Relaxed structures: SnSi7

In SnSi7, every Sn atom was replaced by C, Ge or Pb. Each began in the structure of SnSi7, and the atoms and the lattice relaxed within its symmetry.

SnSi7 (R3), relaxed in LDA (GPAW):
{"group": "R3", "cell": {"a": 9.59, "c": 5.722}, "sites": [["Si", "3a", 0, 0, 0.7468], ["Si", "9b", 0.023, 0.2606, 0.7647], ["Si", "9b", 0.0929, 0.7111, 0.8916], ["Sn", "3a", 0, 0, 0.2842]]}

SnSi7 (R3), relaxed in MS-PBEl (VASP):
{"group": "R3", "cell": {"a": 9.689, "c": 5.811}, "sites": [["Si", "3a", 0, 0, 0.738], ["Si", "9b", 0.0266, 0.2628, 0.77], ["Si", "9b", 0.0914, 0.709, 0.8883], ["Sn", "3a", 0, 0, 0.287]]}

CSi7 (R3), relaxed in r2SCAN (VASP) (doubtful: the cells may differ in a second way, such as a distortion that only some of them made, so their differences needn't come from the stated change):
{"group": "R3", "cell": {"a": 8.816, "c": 5.607}, "sites": [["C", "3a", 0, 0, 0.195], ["Si", "3a", 0, 0, 0.8453], ["Si", "9b", 0.0343, 0.2665, 0.7397], ["Si", "9b", 0.1181, 0.6855, 0.9135]]}

CSi7 (R3), relaxed in PBEsol (VASP) (doubtful: the cells may differ in a second way, such as a distortion that only some of them made, so their differences needn't come from the stated change):
{"group": "R3", "cell": {"a": 8.812, "c": 5.311}, "sites": [["C", "3a", 0, 0, 0.207], ["Si", "3a", 0, 0, 0.841], ["Si", "9b", 0.0564, 0.2728, 0.7081], ["Si", "9b", 0.1211, 0.6809, 0.9425]]}

CSi7 (R3), relaxed in LDA (GPAW) (doubtful: the cells may differ in a second way, such as a distortion that only some of them made, so their differences needn't come from the stated change):
{"group": "R3", "cell": {"a": 8.747, "c": 5.401}, "sites": [["C", "3a", 0, 0, 0.2034], ["Si", "3a", 0, 0, 0.844], ["Si", "9b", 0.0471, 0.27, 0.7197], ["Si", "9b", 0.1192, 0.6816, 0.9312]]}

GeSi7 (R3), relaxed in LDA (GPAW):
{"group": "R3", "cell": {"a": 9.352, "c": 5.715}, "sites": [["Ge", "3a", 0, 0, 0.2936], ["Si", "3a", 0, 0, 0.7114], ["Si", "9b", 0.0278, 0.2638, 0.7665], ["Si", "9b", 0.0972, 0.7006, 0.8985]]}

PbSi7 (R3), relaxed in r2SCAN (VASP):
{"group": "R3", "cell": {"a": 9.777, "c": 5.831}, "sites": [["Pb", "3a", 0, 0, 0.2824], ["Si", "3a", 0, 0, 0.747], ["Si", "9b", 0.0251, 0.2618, 0.7706], ["Si", "9b", 0.0892, 0.7129, 0.8863]]}

PbSi7 (R3), relaxed in PBEsol (VASP):
{"group": "R3", "cell": {"a": 9.704, "c": 5.786}, "sites": [["Pb", "3a", 0, 0, 0.2829], ["Si", "3a", 0, 0, 0.7603], ["Si", "9b", 0.0178, 0.2576, 0.765], ["Si", "9b", 0.0903, 0.7173, 0.8873]]}

PbSi7 (R3), relaxed in LDA (GPAW):
{"group": "R3", "cell": {"a": 9.657, "c": 5.747}, "sites": [["Pb", "3a", 0, 0, 0.2814], ["Si", "3a", 0, 0, 0.7579], ["Si", "9b", 0.0191, 0.2583, 0.7648], ["Si", "9b", 0.0907, 0.7165, 0.8888]]}

PbSi7 (R3), relaxed in MS-PBEl (VASP):
{"group": "R3", "cell": {"a": 9.761, "c": 5.822}, "sites": [["Pb", "3a", 0, 0, 0.2809], ["Si", "3a", 0, 0, 0.7494], ["Si", "9b", 0.0237, 0.2609, 0.7697], ["Si", "9b", 0.0893, 0.7137, 0.8868]]}

GeSi7 (R3), held on the lattice of SnSi7, relaxed in LDA (GPAW):
{"group": "R3", "cell": {"a": 9.602, "c": 5.686}, "sites": [["Ge", "3a", 0, 0, 0.2908], ["Si", "3a", 0, 0, 0.7129], ["Si", "9b", 0.0313, 0.2646, 0.7656], ["Si", "9b", 0.0993, 0.7032, 0.8998]]}
